Computed properties of RhBi2 (C2/m)

RhBi2 was built from IrBi2 (C2/m) by replacing Ir by Rh.

The geometry is from PBEsol (our DFT code, 420 eV cutoff) under symmetry constraints. Values from the hybrid HSE06 (our DFT code) and the machine-learned potential SevenNet-l3i5 follow a separate relaxation.

Computing times, on virtual CPUs of a shared AMD EPYC server
Method | k-points | One run
PBEsol (our DFT code) | 9×9×6 | 56 s on 1 CPU
TM (VASP) | 9×9×6 | not given
HSE06 (our DFT code) | 7×7×5 | 48 s on 6 CPUs
SevenNet-l3i5 | n/a | under 1 s on 1 CPU
One run is the wall time to compute the 6-atom cell from scratch, at fixed geometry with those k-points, plus any analysis of its bands, orbitals and charges, which differs between methods.

HSE06 tends to make a metal's bands too wide and its moments too large, so a GGA is often nearer to measurement. The density of states is a broadened average over interpolated bands, and can be 20% or more from the value at the Fermi level itself.

data_RhBi2
_symmetry_space_group_name_H-M 'C2/m'
_symmetry_Int_Tables_number 12
_cell_length_a 12.634
_cell_length_b 4.206
_cell_length_c 5.685
_cell_angle_alpha 90
_cell_angle_beta 103.78
_cell_angle_gamma 90
loop_
_atom_site_label
_atom_site_fract_x
_atom_site_fract_y
_atom_site_fract_z
Rh1 0.23 0 0.3288
Bi1 0.1561 0 0.821
Bi2 0.5862 0 0.2968

Property | PBEsol | HSE06 | SevenNet-l3i5
Formation energy (eV/atom) | −0.189 | −0.291 | −0.201
Volume per atom (Å³) | 24.45 | 25.15 | 25.78
Bulk modulus (GPa) | 56 | n/a | 45
Density of states at E_F (states/eV per atom) | 0.55 | 0.43 | n/a
Shear modulus (GPa) | 17 | n/a | 11
Debye temperature from elasticity (K) | 140 | n/a | 114
Highest phonon at Γ (cm⁻¹) | 196 | n/a | 162

It has no band gap in PBEsol, and the states at the Fermi level are mainly Bi p and Rh d. It has none in HSE06 either. r2SCAN in our DFT code has no result, as it relaxes the crystal to another structure.

A sample of this composition has been made, with a cell that fits P21/c (Ma et al., 2024).

At 0 K, PBEsol finds no imaginary vibration at the zone centre.